Cubic ScRhNiZn from first principles

The starting structure is a calculated one from the Open Quantum Materials Database.

How was it computed?
We optimised the atoms and lattice with plane-wave r2SCAN in our DFT code, keeping the symmetry. For comparison we relaxed it with the hybrid HSE06 (our DFT code).

Computing times, on virtual CPUs of a shared AMD EPYC server
Method | k-points | One run
r2SCAN (our DFT code) | 11×11×11 | 27 s on 1 CPU
r2SCAN (VASP) | 11×11×11 | not given
mBEEF (VASP) | 11×11×11 | not given
LAK (VASP) | 11×11×11 | not given
HSE06 (our DFT code) | 9×9×9 | 38 s on 4 CPUs
HISS (our DFT code) | 9×9×9 | 39 s on 4 CPUs
One run is the wall time to compute the 4-atom cell from scratch, at fixed geometry with those k-points, plus any analysis of its bands, orbitals and charges, which differs between methods.

The properties listed below are for a state with no moment on Ni. The plasma energy is the unscreened one, from the bands' slopes on the Fermi surface, which was sampled on a fine grid of its own, and not on the k-mesh. It is not the plasmon's energy, which is shifted by transitions between bands. Among metals that have been measured, Drude fits to optical data mostly come within 10% of such values for simple and noble metals. They are up to about 40% lower for transition metals and their compounds, and lower still for strongly correlated ones. The product ρλ of resistivity and mean free path follows from the Fermi surface alone, which was sampled on a fine grid of its own, and not on the k-mesh. It assumes one mean free path λ for all electrons, and gives neither ρ nor λ by itself. The smaller it is, the less resistivity a thin film's or wire's surfaces add. As a guide to real films it is rough: among metals that have been measured, fits to resistivity against thickness match it for some, and are larger for most, at times tenfold. HSE06 tends to make a metal's bands too wide and its moments too large, so a GGA is often nearer to measurement.

Where are the atoms?
The crystal is cubic (F-43m). Its primitive cell in fractional coordinates:
a, b, c = 4.306, 4.306, 4.306 Å; α, β, γ = 60°, 60°, 60°
Sc 0 0 0
Ni 0.75 0.75 0.75
Zn 0.5 0.5 0.5
Rh 0.25 0.25 0.25

What does the calculation predict?
Method | Formation energy (eV/atom) | Volume per atom (Å³) | Drude plasma energy (mean over directions), in eV | Resistivity times mean free path, ρλ (mean over directions), in 10⁻¹⁶ Ω m²
r2SCAN | −0.621 | 14.11 | 3.76 | 13.6
HSE06 | −0.721 | 14.22 | n/a | n/a

It has no band gap in r2SCAN. It has none in HSE06 or HISS either.

What is known of its stability?
At 0 K, PBEsol in our DFT code finds no imaginary vibration in a supercell of 256 atoms.